Computed properties of Mg2SeSO8 (Amm2)

This crystal was modelled from CuSeO4 (Cmcm) by replacing 50% of the Se by S in an ordered pattern, then replacing Cu by Mg.

The geometry is from PBEsol (GPAW, 800 eV cutoff) under symmetry constraints. Single-point runs followed with the hybrid HSE06 (VASP). Values from the machine-learned potential SevenNet-0 follow a separate relaxation.

Computing times, on virtual CPUs of a shared server
Method | k-points | One run
PBEsol (GPAW) | 6×6×4 | 4.1 min on 8 CPUs
mBJ (VASP) | 6×6×4 | not given
HSE06 (VASP) | 3×3×2 | not given
SevenNet-0 | n/a | under 1 s on 1 CPU
One run is the wall time to compute the 12-atom cell from scratch, at fixed geometry with those k-points, plus any analysis of its bands, orbitals and charges, which differs between methods.

The formation energy's elemental references include the S8 molecule.

data_Mg2SeSO8
_symmetry_space_group_name_H-M 'Amm2'
_symmetry_Int_Tables_number 38
_cell_length_a 6.538
_cell_length_b 5.328
_cell_length_c 8.047
_cell_angle_alpha 90
_cell_angle_beta 90
_cell_angle_gamma 90
loop_
_atom_site_label
_atom_site_fract_x
_atom_site_fract_y
_atom_site_fract_z
O1 0.1867 0 0.749
O2 0.2864 0 0.2449
O3 0.5 0.2545 0.4734
O4 0 0.2697 0.037
Mg1 0.2452 0 0.9966
S1 0 0 0.6473
Se1 0.5 0 0.3506

Mg has 6 O at 2.02 to 2.18 Å; Se has 4 O at 1.64 to 1.68 Å; S has 4 O at 1.47 to 1.51 Å.

Band gap (eV): PBEsol gives 3.63, HSE06 gives 5.67
Formation energy (eV/atom): PBEsol gives −1.742, SevenNet-0 gives −1.711
Volume per atom (Å³): PBEsol gives 11.68, SevenNet-0 gives 12.14
Bulk modulus (GPa): SevenNet-0 gives 59

In PBEsol the gap is indirect; the valence edge is mainly O p; the conduction edge is mainly O p and Se s.

At 0 K, SevenNet-0 finds no imaginary vibration in a supercell of 48 atoms.